Monoclinic Rb3GaP2O8 from first principles

This crystal was derived from Na3InP2O8 (C2/m) by replacing In by Ga, then replacing Na by Rb.

We optimised the atoms and lattice with plane-wave r2SCAN in our DFT code, keeping the symmetry. We then ran the hybrid HSE06 (VASP) on the result. For comparison we relaxed it with PBEsol (our DFT code) and the machine-learned potential MACE-MPA-0.

Computing times, on virtual CPUs of a shared AMD EPYC server
Method | k-points | One run
r2SCAN (our DFT code) | 6×6×4 | 68 s on 1 CPU
PBEsol (our DFT code) | 6×6×4 | 49 s on 1 CPU
r2SCAN+D4 (VASP) | 6×6×4 | not given
MGGAC (VASP) | 6×6×4 | not given
r2SCANh (our DFT code) | 4×4×2 | 49 s on 2 CPUs
HSE06 (VASP) | 4×4×2 | not given
HSE06+BSE (VASP) | 5×5×3 | not given
MACE-MPA-0 | n/a | under 1 s on 1 CPU
One run is the wall time to compute the 14-atom cell from scratch, at fixed geometry with those k-points, plus any analysis of its bands, orbitals and charges, which differs between methods. The time of a method with +BSE in its name includes its semilocal bands and screening, but not the run whose gap it borrows.

The formation energy's elemental references include orthorhombic P.

The crystal is monoclinic (C2/m). Its primitive cell in extended XYZ format, in Å:
14
Lattice="4.6241 -2.6483 0.0128 4.6241 2.6483 0.0128 0.0027 0 8.1073" pbc="T T T"
O 1.884 0 3.29
O 7.366 0 4.843
O 2.911 0 0.99
O 6.34 0 7.143
O 5.208 -1.271 5.342
O 4.043 1.271 2.791
O 4.043 -1.271 2.791
O 5.208 1.271 5.342
Rb 0 0 0
Rb 2.924 0 6.295
Rb 6.327 0 1.838
P 3.194 0 2.493
P 6.057 0 5.64
Ga 0.001 0 4.054

At 0 K, r2SCAN finds no imaginary vibration at the zone centre.

Band gap (eV): r2SCAN gives 5.06, HSE06 gives 6.21, PBEsol gives 4.17
Formation energy (eV/atom): r2SCAN gives −2.360, PBEsol gives −2.221, MACE-MPA-0 gives −2.290
Volume per atom (Å³): r2SCAN gives 14.18, PBEsol gives 14.09, MACE-MPA-0 gives 14.86
Mean static permittivity: r2SCAN gives 8.9, PBEsol gives 10.0
Bulk modulus (GPa): PBEsol gives 71, MACE-MPA-0 gives 61
Harmonic-mean electron mass (m_e): r2SCAN gives 0.492, PBEsol gives 0.497
Long-wavelength refractive index: r2SCAN gives 1.65, PBEsol gives 1.72
Shear modulus (GPa): PBEsol gives 34, MACE-MPA-0 gives 32

In r2SCAN the gap is indirect; the valence edge is mainly O p. Excitons were added by the Bethe-Salpeter equation (HSE06+BSE, in VASP), on r2SCAN bands moved rigidly to the gap of HSE06. In tests, such excitons' binding energies lay 10 to 90% above those of published calculations. The ions are held still. In a polar crystal their screening weakens the real binding, at times severalfold if it is well under 1 eV. The equation's k-mesh and limited bands can put its refractive index 5% off, or 10% near the absorption edge. HSE06's gap is often 1 to 3 eV too narrow in a wide-gap crystal, and about 1 eV in a thin film, which puts the excitons too low by as much, and an index up to 15% too high. In HSE06+BSE, the lowest direct exciton's binding energy is 1.14 eV and the mean refractive index at 589 nm is 1.70. The binding energy counts from the smallest direct gap, and that exciton is dark or weak.